Computed properties of Ge5Se7 (C2/m)

This crystal was built from Sn5Se7 (C2/m) by replacing Sn by Ge.

We optimised the atoms and lattice with plane-wave PBEsol in VASP, keeping the symmetry. For comparison we relaxed it with the machine-learned potential PET-OMat-S.

Computing times, on virtual CPUs of a shared Intel Xeon server
Method | k-points | One run
PBEsol (VASP) | 8×8×3 | 2.3 min on 6 CPUs
HLE17 (VASP) | 8×8×3 | 5.4 min on 6 CPUs
PET-OMat-S | n/a | under 1 s on 1 CPU
One run is the wall time to compute the 12-atom cell from scratch, at fixed geometry with those k-points, plus any analysis of its bands, orbitals and charges, which differs between methods.

The density of states is a broadened average over interpolated bands, and can be 20% or more from the value at the Fermi level itself.

{"space_group": "C2/m (No. 12)", "abc_angstrom": [12.42, 3.739, 11.731], "angles": [90, 103.3, 90], "sites": [["Se", "2d", 0, 0.5, 0.5], ["Se", "4i", 0.0171, 0, 0.7852], ["Se", "4i", 0.2702, 0, 0.6406], ["Se", "4i", 0.65, 0, 0.0406], ["Ge", "2a", 0, 0, 0], ["Ge", "4i", 0.1285, 0, 0.4431], ["Ge", "4i", 0.3351, 0, 0.1767]]}

At 0 K, PET-OMat-S finds a vibration that is very soft or unstable.

Method | Formation energy (eV/atom) | Volume per atom (Å³) | Bulk modulus (GPa) | Density of states within 0.4 eV of E_F (states/eV per atom)
PBEsol | −0.184 | 22.09 | n/a | 0.35
PET-OMat-S | −0.173 | 24.97 | 21 | n/a

It has no band gap in PBEsol, and the states at the Fermi level are mainly Se p and Ge s.